Relaxed structures: InGa2Al3N6

Biaxial strain was applied to InGa2Al3N6 in the (0001) plane. Positive strain is tensile. Indices refer to the conventional cell of the ordered crystal (P3m1). The atoms and the rest of the lattice relaxed, so that the only stress is the imposed one.

InGa2Al3N6 (P3m1), relaxed in PBEsol (VASP):
{"group": "P3m1", "cell": {"a": 3.198, "c": 15.654}, "sites": [["Al", "1b", "1/3", "2/3", 0.6739], ["Al", "1c", "2/3", "1/3", 0.1547], ["Al", "1c", "2/3", "1/3", 0.8316], ["Ga", "1b", "1/3", "2/3", 0.9938], ["Ga", "1c", "2/3", "1/3", 0.5126], ["In", "1b", "1/3", "2/3", 0.3333], ["N", "1b", "1/3", "2/3", 0.1187], ["N", "1b", "1/3", "2/3", 0.4722], ["N", "1b", "1/3", "2/3", 0.7947], ["N", "1c", "2/3", "1/3", 0.2743], ["N", "1c", "2/3", "1/3", 0.6377], ["N", "1c", "2/3", "1/3", 0.9525]]}

InGa2Al3N6 (P3m1), -0.75% biaxial strain in the (0001) plane, relaxed in PBEsol (VASP):
{"group": "P3m1", "cell": {"a": 3.174, "c": 15.718}, "sites": [["Al", "1b", "1/3", "2/3", 0.6742], ["Al", "1c", "2/3", "1/3", 0.1549], ["Al", "1c", "2/3", "1/3", 0.8319], ["Ga", "1b", "1/3", "2/3", 0.9941], ["Ga", "1c", "2/3", "1/3", 0.513], ["In", "1b", "1/3", "2/3", 0.3339], ["N", "1b", "1/3", "2/3", 0.1183], ["N", "1b", "1/3", "2/3", 0.4719], ["N", "1b", "1/3", "2/3", 0.7944], ["N", "1c", "2/3", "1/3", 0.2739], ["N", "1c", "2/3", "1/3", 0.6374], ["N", "1c", "2/3", "1/3", 0.9521]]}

InGa2Al3N6 (P3m1), -1.5% biaxial strain in the (0001) plane, relaxed in PBEsol (VASP):
{"group": "P3m1", "cell": {"a": 3.15, "c": 15.782}, "sites": [["Al", "1b", "1/3", "2/3", 0.6745], ["Al", "1c", "2/3", "1/3", 0.1551], ["Al", "1c", "2/3", "1/3", 0.8322], ["Ga", "1b", "1/3", "2/3", 0.9944], ["Ga", "1c", "2/3", "1/3", 0.5133], ["In", "1b", "1/3", "2/3", 0.3345], ["N", "1b", "1/3", "2/3", 0.1179], ["N", "1b", "1/3", "2/3", 0.4717], ["N", "1b", "1/3", "2/3", 0.7941], ["N", "1c", "2/3", "1/3", 0.2734], ["N", "1c", "2/3", "1/3", 0.637], ["N", "1c", "2/3", "1/3", 0.9518]]}

InGa2Al3N6 (P3m1), -2.25% biaxial strain in the (0001) plane, relaxed in PBEsol (VASP):
{"group": "P3m1", "cell": {"a": 3.126, "c": 15.844}, "sites": [["Al", "1b", "1/3", "2/3", 0.6748], ["Al", "1c", "2/3", "1/3", 0.1554], ["Al", "1c", "2/3", "1/3", 0.8324], ["Ga", "1b", "1/3", "2/3", 0.9948], ["Ga", "1c", "2/3", "1/3", 0.5137], ["In", "1b", "1/3", "2/3", 0.335], ["N", "1b", "1/3", "2/3", 0.1176], ["N", "1b", "1/3", "2/3", 0.4713], ["N", "1b", "1/3", "2/3", 0.7938], ["N", "1c", "2/3", "1/3", 0.273], ["N", "1c", "2/3", "1/3", 0.6367], ["N", "1c", "2/3", "1/3", 0.9514]]}

InGa2Al3N6 (P3m1), -2.25% biaxial strain in the (0001) plane, other dimensions held, relaxed in PBEsol (VASP):
{"group": "P3m1", "cell": {"a": 3.126, "c": 15.654}, "sites": [["Al", "1b", "1/3", "2/3", 0.6745], ["Al", "1c", "2/3", "1/3", 0.155], ["Al", "1c", "2/3", "1/3", 0.8321], ["Ga", "1b", "1/3", "2/3", 0.9944], ["Ga", "1c", "2/3", "1/3", 0.5135], ["In", "1b", "1/3", "2/3", 0.3348], ["N", "1b", "1/3", "2/3", 0.1179], ["N", "1b", "1/3", "2/3", 0.4717], ["N", "1b", "1/3", "2/3", 0.7942], ["N", "1c", "2/3", "1/3", 0.2732], ["N", "1c", "2/3", "1/3", 0.6371], ["N", "1c", "2/3", "1/3", 0.9517]]}
